Relaxed structures: AgGa2Se4

In AgGa2Se4, one Ga atom in 10 (site 1 of 2) was replaced by Al or Ge. All runs used one cell of 35 atoms, in which the atoms and the lattice relaxed.

AgGa2Se4 (I-4), relaxed in PBEsol:
{"group": "I-4", "cell": {"a": 5.561, "c": 10.868}, "sites": [["Ag", "2a", 0, 0, 0], ["Ga", "2b", 0, 0, 0.5], ["Ga", "2d", 0, 0.5, 0.75], ["Se", "8g", 0.2208, 0.7422, 0.3606]]}

AgGa2Se4 (I-4), relaxed in r2SCAN (doubtful: it relaxed to a cell whose proportions differ from the given one's by over 8%):
{"group": "I-4", "cell": {"a": 5.882, "c": 10.321}, "sites": [["Ag", "2a", 0, 0, 0], ["Ga", "2b", 0, 0, 0.5], ["Ga", "2d", 0, 0.5, 0.75], ["Se", "8g", 0.2315, 0.7606, 0.3646]]}

AgGa2Se4 (I-4), relaxed in HSE06 (doubtful: it relaxed to a cell whose proportions differ from the given one's by over 8%):
{"group": "I-4", "cell": {"a": 5.934, "c": 10.264}, "sites": [["Ag", "2a", 0, 0, 0], ["Ga", "2b", 0, 0, 0.5], ["Ga", "2d", 0, 0.5, 0.75], ["Se", "8g", 0.233, 0.763, 0.3652]]}

Al substituting for Ga (site 1 of 2) in AgGa2Se4 (I-4), 1 in 10, relaxed in PBEsol:
{"group": "I-4", "cell": {"a": 12.461, "c": 10.842}, "sites": [["Ag", "2a", 0, 0, 0], ["Ag", "8g", 0.0999, 0.2998, 0.5005], ["Al", "2b", 0, 0, 0.5], ["Ga", "2d", 0, 0.5, 0.75], ["Ga", "8g", 0.0997, 0.2997, 0.0004], ["Ga", "8g", 0.1007, 0.8001, 0.2504], ["Se", "8g", 0.0404, 0.6415, 0.1394], ["Se", "8g", 0.041, 0.1601, 0.8607], ["Se", "8g", 0.0571, 0.1395, 0.3617], ["Se", "8g", 0.0605, 0.6585, 0.6391], ["Se", "8g", 0.2398, 0.2406, 0.1392]]}

Al substituting for Ga (site 1 of 2) in AgGa2Se4 (I-4), 1 in 10, relaxed in r2SCAN (doubtful: it relaxed to a cell whose proportions differ from the given one's by over 8%):
{"group": "I-4", "cell": {"a": 13.181, "c": 10.284}, "sites": [["Ag", "2a", 0, 0, 0], ["Ag", "8g", 0.1003, 0.7002, 0.4993], ["Al", "2b", 0, 0, 0.5], ["Ga", "2c", 0, 0.5, 0.25], ["Ga", "8g", 0.0998, 0.7001, 0.9999], ["Ga", "8g", 0.1002, 0.2, 0.7497], ["Se", "8g", 0.0409, 0.3493, 0.8648], ["Se", "8g", 0.048, 0.86, 0.6339], ["Se", "8g", 0.0507, 0.8405, 0.1354], ["Se", "8g", 0.0595, 0.3508, 0.3648], ["Se", "8g", 0.2401, 0.7496, 0.8644]]}

Al substituting for Ga (site 1 of 2) in AgGa2Se4 (I-4), 1 in 10, relaxed in HSE06 (doubtful: it relaxed to a cell whose proportions differ from the given one's by over 8%):
{"group": "I-4", "cell": {"a": 13.276, "c": 10.251}, "sites": [["Ag", "2a", 0, 0, 0], ["Ag", "8g", 0.1005, 0.7002, 0.4996], ["Al", "2b", 0, 0, 0.5], ["Ga", "2c", 0, 0.5, 0.25], ["Ga", "8g", 0.0995, 0.7006, 0.0008], ["Ga", "8g", 0.1002, 0.1998, 0.7491], ["Se", "8g", 0.0411, 0.3477, 0.8655], ["Se", "8g", 0.0471, 0.86, 0.6329], ["Se", "8g", 0.0514, 0.8407, 0.1361], ["Se", "8g", 0.0592, 0.3521, 0.3658], ["Se", "8g", 0.24, 0.7483, 0.8657]]}

Ge substituting for Ga (site 1 of 2) in AgGa2Se4 (I-4), 1 in 10, relaxed in PBEsol:
{"group": "I-4", "cell": {"a": 12.498, "c": 10.796}, "sites": [["Ag", "2a", 0, 0, 0], ["Ag", "8g", 0.1021, 0.3011, 0.5007], ["Ga", "2d", 0, 0.5, 0.75], ["Ga", "8g", 0.1003, 0.3007, 0.0004], ["Ga", "8g", 0.103, 0.8003, 0.2492], ["Ge", "2b", 0, 0, 0.5], ["Se", "8g", 0.0397, 0.6425, 0.1408], ["Se", "8g", 0.0414, 0.1608, 0.8617], ["Se", "8g", 0.0573, 0.1392, 0.3625], ["Se", "8g", 0.0591, 0.658, 0.6386], ["Se", "8g", 0.2379, 0.2398, 0.1412]]}

Ge substituting for Ga (site 1 of 2) in AgGa2Se4 (I-4), 1 in 10, relaxed in r2SCAN (doubtful: it relaxed to a cell whose proportions differ from the given one's by over 8%):
{"group": "I-4", "cell": {"a": 13.137, "c": 10.349}, "sites": [["Ag", "2a", 0, 0, 0], ["Ag", "8g", 0.1022, 0.6985, 0.4993], ["Ga", "2c", 0, 0.5, 0.25], ["Ga", "8g", 0.1003, 0.6987, 0.9985], ["Ga", "8g", 0.1033, 0.199, 0.7514], ["Ge", "2b", 0, 0, 0.5], ["Se", "8g", 0.0402, 0.3489, 0.8611], ["Se", "8g", 0.0481, 0.8614, 0.6345], ["Se", "8g", 0.0499, 0.8392, 0.1331], ["Se", "8g", 0.0587, 0.3509, 0.3656], ["Se", "8g", 0.2389, 0.7513, 0.8618]]}

Ge substituting for Ga (site 1 of 2) in AgGa2Se4 (I-4), 1 in 10, relaxed in HSE06 (doubtful: it relaxed to a cell whose proportions differ from the given one's by over 8%):
{"group": "I-4", "cell": {"a": 13.211, "c": 10.344}, "sites": [["Ag", "2a", 0, 0, 0], ["Ag", "8g", 0.1026, 0.699, 0.4996], ["Ga", "2c", 0, 0.5, 0.25], ["Ga", "8g", 0.1019, 0.6967, 0.9961], ["Ga", "8g", 0.1023, 0.1989, 0.7524], ["Ge", "2b", 0, 0, 0.5], ["Se", "8g", 0.0401, 0.3489, 0.8608], ["Se", "8g", 0.0471, 0.8624, 0.6347], ["Se", "8g", 0.052, 0.8388, 0.1283], ["Se", "8g", 0.0583, 0.3515, 0.3654], ["Se", "8g", 0.2397, 0.7499, 0.86]]}
